Relaxed structures: TeSe

One point defect at a time was put into TeSe: Te vacancy (site 2 of 2); O interstitial; H interstitial. The perfect cell has 36 atoms. Its lattice was held, and the atoms relaxed.

A neutral Te vacancy (site 2 of 2) in TeSe (C2), 36-atom cell, relaxed in PBE:
35
Lattice="6.6381 3.9482 5.5218 -6.6381 3.9482 5.5218 0 -7.8097 10.9871" pbc="T T T"
Te 0.935 0.147 1.859
Se -0.633 0.91 3.841
Se 1.817 3.075 5.526
Te -0.655 -1.066 5.594
Se -2.809 3.092 5.624
Se -3.506 0.087 7.35
Se 0.957 0.022 7.358
Te -1.023 3.91 7.408
Te 3.488 4.028 7.359
Te -5.11 1.145 9.146
Se -2.692 -3.078 9.221
Se 1.716 -3.064 9.155
Te -0.617 1.033 9.181
Te 3.86 1.006 9.187
Se -2.67 4.829 9.22
Se 1.584 4.793 9.182
Te 1.648 -4.956 11.028
Se -0.485 -0.878 10.996
Se 3.913 -0.863 11.037
Se -4.974 -0.756 10.973
Te -2.83 2.952 11.043
Te 1.608 2.959 11.027
Se 3.229 -3.908 12.765
Te -3.285 0.032 12.819
Te 1.204 -0.003 12.79
Te 5.565 -0.061 12.934
Se -1.219 3.901 12.88
Se -1.179 -3.945 12.982
Te 1.596 -2.921 14.615
Se -0.47 0.873 14.62
Te -2.775 -2.873 14.755
Se 5.834 -3.833 16.493
Te -0.33 -0.984 16.451
Te 3.859 -1.124 16.619
Se 1.684 -0.116 17.831

A neutral O interstitial in TeSe (C2), 36-atom cell, relaxed in PBE:
37
Lattice="6.6381 3.9482 5.5218 -6.6381 3.9482 5.5218 0 -7.8097 10.9871" pbc="T T T"
Se -0.448 0.871 3.636
Te -0.565 -0.979 5.525
Se -2.556 2.946 5.51
Se 1.653 3.107 5.581
Te -1.022 -3.923 7.318
Te -5.413 3.908 7.342
Se -3.412 -0.013 7.406
Se 0.987 0.063 7.373
Te -0.986 3.892 7.388
Te 3.392 3.924 7.372
Se -2.68 -3.1 9.18
Se 1.558 -2.893 9.183
Te -5.005 1.027 9.222
Te 3.844 1.045 9.191
Te -0.597 1.063 9.223
Se -2.73 4.759 9.179
Se 1.772 4.819 9.234
Se 3.915 -0.84 11.032
Se -0.444 6.983 11.027
Te 1.484 -4.823 11.122
Se -4.903 -0.842 11.088
Se -0.548 -0.807 11.108
Te -2.814 2.929 11.066
Te 1.65 2.936 11.085
Se -1.083 -4.183 12.744
Se 3.029 -3.709 12.944
Te 1.18 0.054 12.897
Se -1.219 3.97 12.879
Te -3.367 0.085 13.004
Te 6.225 -2.924 14.623
Te -2.609 -2.959 14.679
Te 1.491 -2.73 14.783
Se -0.436 0.961 14.765
O -3.435 -1.58 16.127
Te 3.882 -1.104 16.475
Te -0.474 -0.892 16.623
Se 1.248 0.019 18.369

A neutral H interstitial in TeSe (C2), 36-atom cell, relaxed in PBE:
37
Lattice="6.6381 3.9482 5.5218 -6.6381 3.9482 5.5218 0 -7.8097 10.9871" pbc="T T T"
Se -0.487 0.912 3.653
Te -0.57 -0.972 5.493
Se -2.679 3.107 5.531
Se 1.662 3.239 5.56
Te -1.016 -3.88 7.27
Se 1.009 0.038 7.331
Se -3.408 0.057 7.326
Te -5.423 3.982 7.348
Te -0.983 3.965 7.369
Te 3.43 4.039 7.377
Se 1.632 -3.107 9.076
Se -2.691 -3.001 9.115
Te 3.825 1.145 9.124
Te -4.997 1.07 9.152
Te -0.566 1.06 9.165
Se -2.717 4.775 9.186
Se 1.719 4.872 9.205
Te 1.45 -5.044 10.811
Se -4.909 -0.819 10.972
Se -0.508 -0.817 11.012
Se 3.893 -0.732 10.97
Te 1.644 2.985 11.024
Te -2.807 2.896 11.065
Se -0.502 7.064 11.057
Se 3.029 -3.658 12.695
Se -1.143 -3.847 12.821
Te -3.213 0.042 12.8
Te 1.2 0.056 12.839
Se -1.238 3.988 12.857
H 3.241 -4.905 13.502
Te 6.085 -2.838 14.635
Te -2.732 -2.842 14.652
Se -0.512 0.929 14.665
Te 1.452 -2.606 14.831
Te 3.894 -0.908 16.515
Te -0.555 -0.931 16.552
Se 1.081 0.09 18.352
